Monoclinic Sn2Pb3Ge3Te2Se6 from first principles

This crystal was derived from SnGe3SSe3 (Pm; itself made from GeSe by substitution) by replacing S by Te, then replacing 50% of the Ge by Pb in an ordered pattern.

How was it computed?
The DFT code relaxed the cell in rVV10, with the DFT code's soft PAW datasets, plane waves to 420 eV, Gaussian smearing of 0.02 eV. That geometry also served for the hybrid HSE06.

Computing times, on virtual CPUs of a shared Intel Xeon (Granite Rapids) server
Method | k-points | One run
rVV10 | 4×4×4 | 2 min on 4 CPUs
r2SCAN+rVV10 | 4×4×4 | 5.6 min on 2 CPUs
HSE06 | 2×2×2 | 16 min on 2 CPUs
One run is the wall time to compute the 16-atom cell from scratch, at fixed geometry with those k-points, plus any analysis of its bands, orbitals and charges, which differs between methods.

The HSE06 k-mesh misses a band edge, which was reached by a step of 0.30 eV along the rVV10 bands. Spin-orbit coupling is left out of the properties listed below, though the crystal holds Pb and Te. In rVV10, the valence edge lies off the points of symmetry and was only roughly located, which at times puts the hole mass 10% or more off. The geometry comes from the rVV10 functional, which tends to make lattice constants too large, by up to about 3%.

What does the calculation predict?
Property | Method and value
Band gap (eV) | rVV10 gives 0.74, HSE06 gives 1.23
Formation energy (eV/atom) | rVV10 gives −0.337
Volume per atom (Å³) | rVV10 gives 29.44
Harmonic-mean hole mass (m_e) | rVV10 gives 0.46

In rVV10 the gap is indirect; the valence edge is mainly Se p and Te p.

Where are the atoms?
The crystal is monoclinic (Cm). Its primitive cell in POSCAR format:
Sn2Pb3Ge3Te2Se6
1.0
-4.6884 -4.2454 -0.0494
4.6884 -4.2454 0.0494
-0.0375 -4.2454 11.8339
Te Pb Ge Se Sn
2 3 3 6 2
Direct
0.3504 0.8082 0.8412
0.8506 0.3084 0.8412
0.8462 0.7669 0.8869
0.3478 0.2682 0.884
0.2498 0.8541 0.3961
0.5267 0.8659 0.6101
0.024 0.3631 0.6101
0.7375 0.3862 0.3763
0.4145 0.9404 0.1451
0.9105 0.4334 0.1561
0.3276 0.3429 0.3605
0.7966 0.8118 0.3605
0.9367 0.9282 0.6351
0.4402 0.4264 0.6334
0.8696 0.9971 0.1316
0.3714 0.4989 0.1316